Computed properties of Hf4CuNi3Ge8 (I-42m)

Hf4CuNi3Ge8 was derived from HfCuGe2 (P4/nmm) by replacing 75% of the Cu by Ag in an ordered pattern, then replacing Ag by Ni.

How was it computed?
r2SCAN: meta-GGA DFT (VASP), gave the structure
PBEsol: plane-wave DFT (GPAW), relaxed for itself
PET-OMat-S: machine-learned potential, relaxed for itself

Computing times, on virtual CPUs of a shared Intel Xeon server
Method | k-points | One run
r2SCAN (VASP) | 6×6×6 | not given
r2SCAN (GPAW) | 6×6×6 | 19 min on 8 CPUs
PBEsol (GPAW) | 6×6×6 | 6.5 min on 8 CPUs
PET-OMat-S | n/a | under 1 s on 1 CPU
One run is the wall time to compute the 16-atom cell from scratch, at fixed geometry with those k-points, plus any analysis of its bands, orbitals and charges, which differs between methods.

The properties listed below are for a state with no moment on Ni. The density of states is a broadened average over interpolated bands, and can be 20% or more from the value at the Fermi level itself.

What does the calculation predict?
Property | Method and value
Formation energy (eV/atom) | r2SCAN gives −0.487, PBEsol gives −0.554, PET-OMat-S gives −0.487
Volume per atom (Å³) | r2SCAN gives 15.80, PBEsol gives 15.62, PET-OMat-S gives 16.10
Bulk modulus (GPa) | PET-OMat-S gives 127
Density of states within 0.4 eV of E_F (states/eV per atom) | r2SCAN gives 0.55, PBEsol gives 0.57

It has no band gap in r2SCAN, and the states at the Fermi level are mainly Ni d and Hf d.

What is known of its stability?
At 0 K, PET-OMat-S finds no imaginary vibration in a supercell of 64 atoms.

Where are the atoms?
Tetragonal, I-42m (No. 121), with a = 5.356 Å, c = 17.631 Å
Ni 4c (0, 1/2, 0), 2a (0, 0, 0)
Cu 2b (0, 0, 1/2)
Ge 4d (0, 1/2, 1/4), 4e (0, 0, 0.2498), 8i (0.253, 0.253, 0.4175)
Hf 8i (0.251, 0.251, 0.1284)